Relaxed structures: GeSi3O8

Biaxial strain was applied to GeSi3O8 in the (001) plane. Positive strain is tensile. Indices refer to the conventional cell of the ordered crystal (C2/m). On the tetragonal axes of the simpler crystal in which Si and Ge aren't told apart, (001) is of the type {100}. The atoms and the rest of the lattice relaxed, so that the only stress is the imposed one.

GeSi3O8 (C2/m), -0.5% biaxial strain in the (001) plane, relaxed in PBEsol (Quantum ESPRESSO):
{"group": "C2/m", "cell": {"a": 8.45, "b": 5.44, "c": 4.28, "beta": 90.43}, "sites": [["Ge", "2a", 0, 0, 0], ["O", "4i", 0.1524, 0, 0.6757], ["O", "4i", 0.1543, 0.5, 0.6963], ["O", "8j", 0.1007, 0.262, 0.1953], ["Si", "2b", 0, 0.5, 0], ["Si", "4f", 0.25, 0.25, 0.5]]}

GeSi3O8 (C2/m), +0.5% biaxial strain in the (001) plane, relaxed in PBEsol (Quantum ESPRESSO):
{"group": "C2/m", "cell": {"a": 8.535, "b": 5.495, "c": 4.238, "beta": 90.47}, "sites": [["Ge", "2a", 0, 0, 0], ["O", "4i", 0.1549, 0, 0.6802], ["O", "4i", 0.1564, 0.5, 0.7008], ["O", "8j", 0.0984, 0.2619, 0.1997], ["Si", "2b", 0, 0.5, 0], ["Si", "4f", 0.25, 0.25, 0.5]]}

GeSi3O8 (C2/m), +1% biaxial strain in the (001) plane, relaxed in PBEsol (Quantum ESPRESSO):
{"group": "C2/m", "cell": {"a": 8.577, "b": 5.522, "c": 4.218, "beta": 90.49}, "sites": [["Ge", "2a", 0, 0, 0], ["O", "4i", 0.1559, 0, 0.682], ["O", "4i", 0.1572, 0.5, 0.7025], ["O", "8j", 0.0975, 0.2618, 0.2014], ["Si", "2b", 0, 0.5, 0], ["Si", "4f", 0.25, 0.25, 0.5]]}

GeSi3O8 (C2/m), +1% biaxial strain in the (001) plane, other dimensions held, relaxed in PBEsol (Quantum ESPRESSO):
{"group": "C2/m", "cell": {"a": 8.577, "b": 5.522, "c": 4.258, "beta": 90.45}, "sites": [["Ge", "2a", 0, 0, 0], ["O", "4i", 0.1552, 0, 0.6798], ["O", "4i", 0.1566, 0.5, 0.7002], ["O", "8j", 0.0982, 0.2619, 0.1992], ["Si", "2b", 0, 0.5, 0], ["Si", "4f", 0.25, 0.25, 0.5]]}
